Relaxed structures: InSe

The amount of Re in InSe was varied, by putting it in place of one In atom (site 1 of 2) in cells of 32 and 8 atoms. In each cell the atoms and the lattice relaxed.

InSe (P-6m2), relaxed in SCAN+rVV10 (VASP):
{"group": "P-6m2", "cell": {"a": 4.018, "c": 16.697}, "sites": [["In", "2g", 0, 0, 0.0827], ["In", "2h", "1/3", "2/3", 0.4173], ["Se", "2g", 0, 0, 0.3416], ["Se", "2i", "2/3", "1/3", 0.1585]]}

InSe (P-6m2), relaxed in vdW-DF-cx (SIESTA):
{"group": "P-6m2", "cell": {"a": 4.065, "c": 16.897}, "sites": [["In", "2g", 0, 0, 0.0828], ["In", "2h", "1/3", "2/3", 0.4172], ["Se", "2g", 0, 0, 0.3402], ["Se", "2i", "2/3", "1/3", 0.1599]]}

Re substituting for In (site 1 of 2) in InSe (P-6m2), 6.25% Re, spin-polarized, relaxed in r2SCAN+D3(BJ) (our DFT code):
{"group": "P3m1", "cell": {"a": 8.02, "c": 16.756}, "sites": [["In", "1a", 0, 0, 0.9396], ["In", "1c", "2/3", "1/3", 0.4166], ["In", "1c", "2/3", "1/3", 0.5827], ["In", "3d", 0.0033, 0.5016, 0.0776], ["In", "3d", 0.1674, 0.3349, 0.583], ["In", "3d", 0.1679, 0.3359, 0.4169], ["In", "3d", 0.5009, 0.0018, 0.9122], ["Re", "1a", 0, 0, 0.1006], ["Se", "1a", 0, 0, 0.3434], ["Se", "1a", 0, 0, 0.6571], ["Se", "1b", "1/3", "2/3", 0.1558], ["Se", "1b", "1/3", "2/3", 0.8382], ["Se", "3d", 0.3169, 0.1585, 0.1545], ["Se", "3d", 0.3172, 0.1586, 0.8454], ["Se", "3d", 0.5004, 0.0007, 0.3401], ["Se", "3d", 0.5005, 0.001, 0.6589]]}

Re substituting for In (site 1 of 2) in InSe (P-6m2), 6.25% Re, spin-polarized, relaxed in rVV10 (our DFT code) (doubtful):
{"group": "P3m1", "cell": {"a": 8.242, "c": 16.576}, "sites": [["In", "1a", 0, 0, 0.9414], ["In", "1c", "2/3", "1/3", 0.4137], ["In", "1c", "2/3", "1/3", 0.5847], ["In", "3d", 0.007, 0.5035, 0.0786], ["In", "3d", 0.1678, 0.3356, 0.5859], ["In", "3d", 0.1687, 0.3375, 0.4148], ["In", "3d", 0.5002, 0.0004, 0.9077], ["Re", "1a", 0, 0, 0.1075], ["Se", "1a", 0, 0, 0.3414], ["Se", "1a", 0, 0, 0.661], ["Se", "1b", "1/3", "2/3", 0.1612], ["Se", "1b", "1/3", "2/3", 0.8314], ["Se", "3d", 0.3136, 0.1568, 0.8425], ["Se", "3d", 0.3147, 0.1573, 0.1578], ["Se", "3d", 0.5004, 0.0009, 0.3354], ["Se", "3d", 0.501, 0.0021, 0.6632]]}

Re substituting for In (site 1 of 2) in InSe (P-6m2), 6.25% Re, spin-polarized, relaxed in SCAN+rVV10 (VASP) (doubtful):
{"group": "P3m1", "cell": {"a": 8.014, "c": 16.703}, "sites": [["In", "1a", 0, 0, 0.9395], ["In", "1c", "2/3", "1/3", 0.4175], ["In", "1c", "2/3", "1/3", 0.5833], ["In", "3d", 0.0041, 0.502, 0.0748], ["In", "3d", 0.1671, 0.3341, 0.585], ["In", "3d", 0.1677, 0.3353, 0.4201], ["In", "3d", 0.5001, 0.0001, 0.9101], ["Re", "1a", 0, 0, 0.1005], ["Se", "1a", 0, 0, 0.3454], ["Se", "1a", 0, 0, 0.6598], ["Se", "1b", "1/3", "2/3", 0.1547], ["Se", "1b", "1/3", "2/3", 0.8345], ["Se", "3d", 0.0008, 0.5004, 0.3419], ["Se", "3d", 0.3164, 0.1582, 0.844], ["Se", "3d", 0.3173, 0.1587, 0.1517], ["Se", "3d", 0.5009, 0.0017, 0.6606]]}

Re substituting for In (site 1 of 2) in InSe (P-6m2), 6.25% Re, spin-polarized, relaxed in HSE06+D3(BJ) (our DFT code) (doubtful):
{"group": "P3m1", "cell": {"a": 7.942, "c": 16.224}, "sites": [["In", "1a", 0, 0, 0.9419], ["In", "1c", "2/3", "1/3", 0.4135], ["In", "1c", "2/3", "1/3", 0.5835], ["In", "3d", 0.0067, 0.5033, 0.079], ["In", "3d", 0.1672, 0.3344, 0.5845], ["In", "3d", 0.168, 0.336, 0.4143], ["In", "3d", 0.5, 0, 0.91], ["Re", "1a", 0, 0, 0.1077], ["Se", "1a", 0, 0, 0.3383], ["Se", "1a", 0, 0, 0.6612], ["Se", "1b", "1/3", "2/3", 0.162], ["Se", "1b", "1/3", "2/3", 0.8325], ["Se", "3d", 0.3144, 0.1572, 0.843], ["Se", "3d", 0.3227, 0.1614, 0.1583], ["Se", "3d", 0.5003, 0.0005, 0.3349], ["Se", "3d", 0.5008, 0.0016, 0.6624]]}

Re substituting for In (site 1 of 2) in InSe (P-6m2), 6.25% Re, spin-polarized, relaxed in vdW-DF-cx (SIESTA):
{"group": "P3m1", "cell": {"a": 8.109, "c": 16.75}, "sites": [["In", "1a", 0, 0, 0.9421], ["In", "1c", "2/3", "1/3", 0.416], ["In", "1c", "2/3", "1/3", 0.583], ["In", "3d", 0.003, 0.5015, 0.0769], ["In", "3d", 0.1677, 0.3354, 0.5839], ["In", "3d", 0.1682, 0.3365, 0.4168], ["In", "3d", 0.5011, 0.0022, 0.9105], ["Re", "1a", 0, 0, 0.1033], ["Se", "1a", 0, 0, 0.3416], ["Se", "1a", 0, 0, 0.6599], ["Se", "1b", "1/3", "2/3", 0.1576], ["Se", "1b", "1/3", "2/3", 0.8345], ["Se", "3d", 0.3142, 0.1571, 0.8429], ["Se", "3d", 0.316, 0.158, 0.157], ["Se", "3d", 0.5003, 0.0005, 0.3374], ["Se", "3d", 0.5008, 0.0016, 0.662]]}

Re substituting for In (site 1 of 2) in InSe (P-6m2), 25% Re, spin-polarized, relaxed in r2SCAN+D3(BJ) (our DFT code):
8
Lattice="4.0531 0 0 -2.0265 3.51 0 0 0 14.9611" pbc="T T T"
Se 2.027 1.17 1.783
Re 0 0 1.97
Se 0 0 4.577
In 0 2.34 5.884
In 0 2.34 8.694
Se 0 0 9.903
Se 2.027 1.17 12.873
In 0 0 14.162

Re substituting for In (site 1 of 2) in InSe (P-6m2), 25% Re, spin-polarized, relaxed in rVV10 (our DFT code):
8
Lattice="4.1475 0 0 -2.0737 3.5918 0 0 0 15.0615" pbc="T T T"
Se 2.074 1.197 1.786
Re 0 0 1.962
Se 0 0 4.608
In 0 2.395 5.946
In 0 2.395 8.822
Se 0 0 10.05
Se 2.074 1.197 12.875
In 0 0 14.197

Re substituting for In (site 1 of 2) in InSe (P-6m2), 25% Re, spin-polarized, relaxed in SCAN+rVV10 (VASP):
8
Lattice="4.0467 0 0 -2.0234 3.5046 0 0 0 14.9125" pbc="T T T"
Se 2.023 1.168 1.78
Re 0 0 1.96
Se 0 0 4.55
In 0 2.336 5.866
In 0 2.336 8.663
Se 0 0 9.876
Se 2.023 1.168 12.828
In 0 0 14.128

Re substituting for In (site 1 of 2) in InSe (P-6m2), 25% Re, spin-polarized, relaxed in HSE06+D3(BJ) (VASP):
8
Lattice="3.9951 0 0 -1.9975 3.4598 0 0 0 14.731" pbc="T T T"
Se 1.998 1.153 1.731
Re 0 0 1.92
Se 0 0 4.503
In 0 2.307 5.808
In 0 2.307 8.592
Se 0 0 9.816
Se 1.998 1.153 12.632
In 0 0 13.922

Re substituting for In (site 1 of 2) in InSe (P-6m2), 25% Re, spin-polarized, relaxed in vdW-DF-cx (SIESTA):
8
Lattice="4.1133 0 0 -2.0566 3.5622 0 0 0 14.9996" pbc="T T T"
Se 2.057 1.187 1.765
Re 0 0 1.954
Se 0 0 4.579
In 0 2.375 5.918
In 0 2.375 8.76
Se 0 0 9.998
Se 2.057 1.187 12.851
In 0 0 14.173
